Relaxed structures from a DFT study of Ta on Ga's site in Ga2O3 (R-3c)

They can include metastable forms and reference structures, such as a clean host or a free molecule. Learned potentials proposed many of the starting structures, and made any amorphous part.

A periodic cell (Ga31O48Ta, charge +1, net moment 1 μB), relaxed in DD-RSH-CAM:
80
Lattice="-4.9855 -8.6352 0 -9.971 0 0 -4.9855 -2.8784 -8.9624" pbc="T T T"
Ga -14.961 -8.631 -8.659
Ga -10.004 -8.582 -8.712
Ga -12.43 -4.33 -8.684
Ga -7.498 -4.345 -8.688
O -9.018 -10.047 -7.868
O -14.165 -4.501 -7.877
O -13.997 -10.071 -7.829
O -16.701 -8.77 -7.826
O -11.714 -8.77 -7.835
O -14.197 -7.08 -7.828
O -9.218 -7.066 -7.839
O -11.474 -5.764 -7.84
O -6.491 -5.76 -7.827
O -9.221 -4.454 -7.839
O -6.805 -2.766 -7.844
O -11.723 -2.735 -7.821
Ga -12.453 -7.191 -7.008
Ga -7.491 -7.192 -7.012
Ga -9.969 -2.899 -7.009
Ta -4.974 -2.835 -6.983
Ga -17.355 -10.045 -6.379
Ga -12.542 -10.042 -6.413
Ga -14.952 -5.83 -6.423
Ga -9.969 -5.76 -6.42
O -15.672 -10.205 -5.572
O -10.788 -10.188 -5.57
O -13.234 -8.487 -5.58
O -8.244 -8.525 -5.602
O -15.946 -7.214 -5.584
O -10.953 -7.196 -5.595
O -13.221 -5.884 -5.593
O -8.229 -5.892 -5.598
O -10.72 -4.192 -5.596
O -5.718 -4.195 -5.595
O -13.396 -2.861 -5.555
O -8.457 -2.887 -5.589
Ga -9.975 -8.618 -4.751
Ga -12.438 -4.333 -4.752
Ga -7.488 -4.324 -4.755
Ga -14.951 -8.628 -4.731
Ga -12.462 -7.195 -4.177
Ga -7.478 -7.194 -4.179
Ga -9.962 -2.878 -4.17
Ga -4.973 -2.875 -4.068
O -6.496 -8.632 -3.352
O -9.212 -7.321 -3.359
O -11.706 -5.625 -3.351
O -6.717 -5.621 -3.362
O -8.986 -4.318 -3.353
O -6.718 -3.007 -3.353
O -11.48 -8.632 -3.348
O -14.196 -7.321 -3.344
O -3.998 -4.322 -3.346
O -11.697 -3.006 -3.343
O -9.211 -1.304 -3.342
O -4.224 -1.302 -3.347
Ga -9.967 -5.755 -2.527
Ga -4.986 -5.764 -2.536
Ga -7.481 -1.433 -2.527
Ga -2.478 -1.434 -2.526
Ga -14.955 -8.633 -1.929
Ga -9.968 -8.631 -1.939
Ga -12.457 -4.319 -1.934
Ga -7.484 -4.319 -1.941
O -13.217 -8.755 -1.099
O -8.242 -8.766 -1.123
O -10.717 -7.064 -1.116
O -5.755 -7.069 -1.106
O -13.445 -5.757 -1.11
O -8.463 -5.754 -1.115
O -10.726 -4.453 -1.106
O -5.739 -4.439 -1.126
O -8.226 -2.754 -1.128
O -3.252 -2.753 -1.116
O -10.951 -1.436 -1.103
O -5.964 -1.437 -1.113
Ga -12.436 -7.184 -0.312
Ga -7.506 -7.195 -0.299
Ga -9.96 -2.887 -0.299
Ga -4.984 -2.872 -0.281

A periodic cell (Ga31O48Ta), relaxed in DD-RSH-CAM:
80
Lattice="-4.9855 -8.6352 0 -9.971 0 0 -4.9855 -2.8784 -8.9624" pbc="T T T"
Ga -14.956 -8.635 -8.698
Ga -9.973 -8.661 -8.631
Ga -12.485 -4.302 -8.632
Ga -7.453 -4.305 -8.631
O -11.761 -8.699 -7.93
O -6.524 -5.835 -7.93
O -11.628 -2.731 -7.926
O -13.995 -10.069 -7.846
O -8.972 -10.073 -7.779
O -16.677 -8.747 -7.844
O -14.194 -7.085 -7.845
O -9.238 -7.074 -7.835
O -11.478 -5.731 -7.836
O -14.209 -4.46 -7.783
O -9.192 -4.46 -7.834
O -6.733 -2.732 -7.773
Ga -12.442 -7.168 -7.014
Ga -7.511 -7.192 -7.014
Ga -9.957 -2.909 -7.013
Ga -17.325 -10.004 -6.472
Ga -12.587 -10.003 -6.471
Ga -14.956 -5.901 -6.473
Ta -4.985 -2.878 -6.534
Ga -9.97 -5.757 -6.424
O -10.834 -9.886 -5.817
O -5.959 -4.44 -5.815
O -13.118 -2.944 -5.814
O -15.655 -10.195 -5.596
O -13.259 -8.464 -5.595
O -8.228 -8.522 -5.586
O -15.955 -7.251 -5.595
O -10.972 -7.155 -5.592
O -13.234 -5.886 -5.587
O -8.257 -5.926 -5.593
O -10.682 -4.194 -5.593
O -8.449 -2.866 -5.584
Ga -14.956 -8.636 -4.726
Ga -9.974 -8.578 -4.748
Ga -12.412 -4.343 -4.748
Ga -7.524 -4.349 -4.748
Ga -12.476 -7.195 -4.184
Ga -7.472 -7.207 -4.184
Ga -9.963 -2.867 -4.184
Ga -4.985 -2.877 -3.958
O -11.493 -8.633 -3.356
O -9.212 -7.316 -3.362
O -11.702 -5.63 -3.361
O -6.718 -5.634 -3.355
O -8.997 -4.32 -3.363
O -11.699 -2.997 -3.355
O -6.494 -8.634 -3.335
O -14.2 -7.325 -3.334
O -3.964 -4.352 -3.309
O -6.771 -3.022 -3.308
O -9.217 -1.305 -3.333
O -4.218 -1.255 -3.308
Ga -9.97 -5.756 -2.542
Ga -4.989 -5.77 -2.499
Ga -7.488 -1.428 -2.499
Ga -2.478 -1.435 -2.499
Ga -14.956 -8.635 -1.914
Ga -9.963 -8.633 -1.916
Ga -12.465 -4.325 -1.917
Ga -7.483 -4.313 -1.917
O -13.226 -8.772 -1.097
O -8.223 -8.753 -1.085
O -10.728 -7.059 -1.135
O -5.733 -7.072 -1.097
O -13.438 -5.772 -1.084
O -8.467 -5.762 -1.135
O -10.718 -4.454 -1.136
O -5.733 -4.443 -1.129
O -8.25 -2.749 -1.086
O -3.259 -2.748 -1.129
O -10.954 -1.43 -1.096
O -5.964 -1.448 -1.126
Ga -12.458 -7.208 -0.289
Ga -7.47 -7.185 -0.289
Ga -9.984 -2.878 -0.29
Ga -4.985 -2.879 -0.283

A periodic cell (Ga31O48Ta, charge +1, net moment 1 μB), relaxed in DD-RSH-CAM:
80
Lattice="-4.9855 -8.6352 0 -9.971 0 0 -4.9855 -2.8784 -8.9624" pbc="T T T"
Ga -14.954 -8.642 -8.673
Ga -9.974 -8.601 -8.695
Ga -7.505 -4.375 -8.725
Ga -12.423 -4.321 -8.7
O -8.952 -10.02 -7.886
O -9.212 -7.054 -7.852
O -11.466 -5.762 -7.856
O -6.48 -5.761 -7.851
O -14.136 -4.51 -7.856
O -9.207 -4.45 -7.854
O -6.73 -2.786 -7.881
O -13.958 -10.078 -7.842
O -16.678 -8.754 -7.843
O -11.705 -8.784 -7.833
O -14.191 -7.084 -7.845
O -11.705 -2.74 -7.84
Ga -12.444 -7.184 -7.024
Ga -7.483 -7.192 -7.023
Ga -9.962 -2.892 -7.027
Ta -5.027 -2.897 -7.009
Ga -17.386 -10.036 -6.436
Ga -12.534 -10.009 -6.391
Ga -14.943 -5.843 -6.425
Ga -9.966 -5.754 -6.433
O -15.686 -10.21 -5.601
O -10.764 -10.177 -5.57
O -13.239 -8.472 -5.586
O -8.237 -8.514 -5.607
O -15.949 -7.22 -5.595
O -10.954 -7.188 -5.609
O -13.21 -5.884 -5.604
O -8.229 -5.894 -5.61
O -10.724 -4.183 -5.611
O -5.723 -4.25 -5.587
O -13.452 -2.854 -5.61
O -8.437 -2.878 -5.616
Ga -14.964 -8.637 -4.75
Ga -9.969 -8.606 -4.768
Ga -12.452 -4.324 -4.772
Ga -7.489 -4.331 -4.766
Ga -12.465 -7.189 -4.181
Ga -7.476 -7.196 -4.188
Ga -9.969 -2.881 -4.19
Ga -4.991 -2.869 -4.085
O -11.482 -8.629 -3.359
O -6.494 -8.635 -3.359
O -14.202 -7.325 -3.355
O -9.212 -7.324 -3.365
O -11.708 -5.62 -3.365
O -6.724 -5.624 -3.362
O -8.988 -4.319 -3.374
O -4.001 -4.316 -3.371
O -11.711 -3.007 -3.377
O -6.728 -3.01 -3.364
O -9.217 -1.307 -3.366
O -4.225 -1.299 -3.362
Ga -2.482 -1.438 -2.553
Ga -9.97 -5.756 -2.542
Ga -4.986 -5.763 -2.542
Ga -7.486 -1.431 -2.541
Ga -12.457 -4.323 -1.954
Ga -7.481 -4.32 -1.951
Ga -14.956 -8.636 -1.941
Ga -9.971 -8.631 -1.946
O -13.217 -8.77 -1.118
O -8.23 -8.774 -1.127
O -10.721 -7.067 -1.12
O -5.75 -7.073 -1.11
O -8.466 -5.752 -1.128
O -13.447 -5.749 -1.14
O -10.724 -4.458 -1.132
O -5.742 -4.453 -1.13
O -8.228 -2.756 -1.138
O -3.257 -2.756 -1.139
O -10.945 -1.453 -1.12
O -5.961 -1.443 -1.132
Ga -12.458 -7.184 -0.316
Ga -7.501 -7.183 -0.325
Ga -9.956 -2.907 -0.317
Ga -4.991 -2.884 -0.298
